Relaxed structures: Pt4Ag3Sn

Biaxial strain was applied to Pt4Ag3Sn in the (110) plane. Positive strain is tensile. Indices refer to the conventional cell of the ordered crystal (I4/mmm). On the tetragonal axes of the simpler crystal in which Ag and Sn aren't told apart, (110) is of the type {100}. The atoms and the rest of the lattice relaxed, so that the only stress is the imposed one.

Pt4Ag3Sn (I4/mmm), -2.4% biaxial strain in the (110) plane, relaxed in r2SCAN (VASP):
{"group": "Fmmm", "cell": {"a": 5.713, "b": 6.037, "c": 15.04}, "sites": [["Ag", "4a", 0, 0, 0], ["Ag", "8i", 0, 0, 0.2492], ["Pt", "16j", 0.25, 0.25, 0.1226], ["Sn", "4b", 0, 0, 0.5]]}

Pt4Ag3Sn (I4/mmm), -2.4% biaxial strain in the (110) plane, relaxed in PBEsol (VASP):
{"group": "Fmmm", "cell": {"a": 5.659, "b": 5.979, "c": 14.923}, "sites": [["Ag", "4a", 0, 0, 0], ["Ag", "8i", 0, 0, 0.2493], ["Pt", "16j", 0.25, 0.25, 0.1235], ["Sn", "4b", 0, 0, 0.5]]}

Pt4Ag3Sn (I4/mmm), -2.4% biaxial strain in the (110) plane, relaxed in SG4 (VASP):
{"group": "Fmmm", "cell": {"a": 5.649, "b": 5.963, "c": 14.939}, "sites": [["Ag", "4a", 0, 0, 0], ["Ag", "8i", 0, 0, 0.2494], ["Pt", "16j", 0.25, 0.25, 0.1235], ["Sn", "4b", 0, 0, 0.5]]}

Pt4Ag3Sn (I4/mmm), -1.2% biaxial strain in the (110) plane, relaxed in r2SCAN (VASP):
{"group": "Fmmm", "cell": {"a": 5.783, "b": 5.937, "c": 15.225}, "sites": [["Ag", "4a", 0, 0, 0], ["Ag", "8i", 0, 0, 0.2492], ["Pt", "16j", 0.25, 0.25, 0.1224], ["Sn", "4b", 0, 0, 0.5]]}

Pt4Ag3Sn (I4/mmm), -1.2% biaxial strain in the (110) plane, relaxed in PBEsol (VASP):
{"group": "Fmmm", "cell": {"a": 5.729, "b": 5.881, "c": 15.106}, "sites": [["Ag", "4a", 0, 0, 0], ["Ag", "8i", 0, 0, 0.2493], ["Pt", "16j", 0.25, 0.25, 0.1233], ["Sn", "4b", 0, 0, 0.5]]}

Pt4Ag3Sn (I4/mmm), -1.2% biaxial strain in the (110) plane, relaxed in SG4 (VASP):
{"group": "Fmmm", "cell": {"a": 5.719, "b": 5.869, "c": 15.123}, "sites": [["Ag", "4a", 0, 0, 0], ["Ag", "8i", 0, 0, 0.2494], ["Pt", "16j", 0.25, 0.25, 0.1234], ["Sn", "4b", 0, 0, 0.5]]}

Pt4Ag3Sn (I4/mmm), +1.2% biaxial strain in the (110) plane, relaxed in r2SCAN (VASP):
{"group": "Fmmm", "cell": {"a": 5.783, "b": 5.924, "c": 15.595}, "sites": [["Ag", "4a", 0, 0, 0], ["Ag", "8i", 0, 0, 0.2492], ["Pt", "16j", 0.25, 0.25, 0.122], ["Sn", "4b", 0, 0, 0.5]]}

Pt4Ag3Sn (I4/mmm), +1.2% biaxial strain in the (110) plane, relaxed in PBEsol (VASP):
{"group": "Fmmm", "cell": {"a": 5.728, "b": 5.868, "c": 15.473}, "sites": [["Ag", "4a", 0, 0, 0], ["Ag", "8i", 0, 0, 0.2493], ["Pt", "16j", 0.25, 0.25, 0.123], ["Sn", "4b", 0, 0, 0.5]]}

Pt4Ag3Sn (I4/mmm), +1.2% biaxial strain in the (110) plane, relaxed in SG4 (VASP):
{"group": "Fmmm", "cell": {"a": 5.72, "b": 5.858, "c": 15.49}, "sites": [["Ag", "4a", 0, 0, 0], ["Ag", "8i", 0, 0, 0.2493], ["Pt", "16j", 0.25, 0.25, 0.123], ["Sn", "4b", 0, 0, 0.5]]}

Pt4Ag3Sn (I4/mmm), +2.4% biaxial strain in the (110) plane, relaxed in r2SCAN (VASP):
{"group": "Fmmm", "cell": {"a": 5.72, "b": 5.994, "c": 15.78}, "sites": [["Ag", "4a", 0, 0, 0], ["Ag", "8i", 0, 0, 0.2492], ["Pt", "16j", 0.25, 0.25, 0.1217], ["Sn", "4b", 0, 0, 0.5]]}

Pt4Ag3Sn (I4/mmm), +2.4% biaxial strain in the (110) plane, relaxed in PBEsol (VASP):
{"group": "Fmmm", "cell": {"a": 5.667, "b": 5.938, "c": 15.657}, "sites": [["Ag", "4a", 0, 0, 0], ["Ag", "8i", 0, 0, 0.2493], ["Pt", "16j", 0.25, 0.25, 0.1228], ["Sn", "4b", 0, 0, 0.5]]}

Pt4Ag3Sn (I4/mmm), +2.4% biaxial strain in the (110) plane, relaxed in SG4 (VASP):
{"group": "Fmmm", "cell": {"a": 5.661, "b": 5.927, "c": 15.674}, "sites": [["Ag", "4a", 0, 0, 0], ["Ag", "8i", 0, 0, 0.2493], ["Pt", "16j", 0.25, 0.25, 0.1228], ["Sn", "4b", 0, 0, 0.5]]}

Pt4Ag3Sn (I4/mmm), +2.4% biaxial strain in the (110) plane, relaxed in r2SCAN+rVV10 (VASP):
{"group": "Fmmm", "cell": {"a": 5.703, "b": 5.976, "c": 15.707}, "sites": [["Ag", "4a", 0, 0, 0], ["Ag", "8i", 0, 0, 0.2492], ["Pt", "16j", 0.25, 0.25, 0.122], ["Sn", "4b", 0, 0, 0.5]]}

Pt4Ag3Sn (I4/mmm), +2.4% biaxial strain in the (110) plane, other dimensions held, relaxed in r2SCAN (VASP):
{"group": "Fmmm", "cell": {"a": 5.854, "b": 5.994, "c": 15.78}, "sites": [["Ag", "4a", 0, 0, 0], ["Ag", "8i", 0, 0, 0.249], ["Pt", "16j", 0.25, 0.25, 0.1212], ["Sn", "4b", 0, 0, 0.5]]}

Pt4Ag3Sn (I4/mmm), +2.4% biaxial strain in the (110) plane, other dimensions held, relaxed in PBEsol (VASP):
{"group": "Fmmm", "cell": {"a": 5.798, "b": 5.938, "c": 15.657}, "sites": [["Ag", "4a", 0, 0, 0], ["Ag", "8i", 0, 0, 0.2491], ["Pt", "16j", 0.25, 0.25, 0.1224], ["Sn", "4b", 0, 0, 0.5]]}

Pt4Ag3Sn (I4/mmm), +2.4% biaxial strain in the (110) plane, other dimensions held, relaxed in SG4 (VASP):
{"group": "Fmmm", "cell": {"a": 5.788, "b": 5.927, "c": 15.674}, "sites": [["Ag", "4a", 0, 0, 0], ["Ag", "8i", 0, 0, 0.2492], ["Pt", "16j", 0.25, 0.25, 0.1224], ["Sn", "4b", 0, 0, 0.5]]}
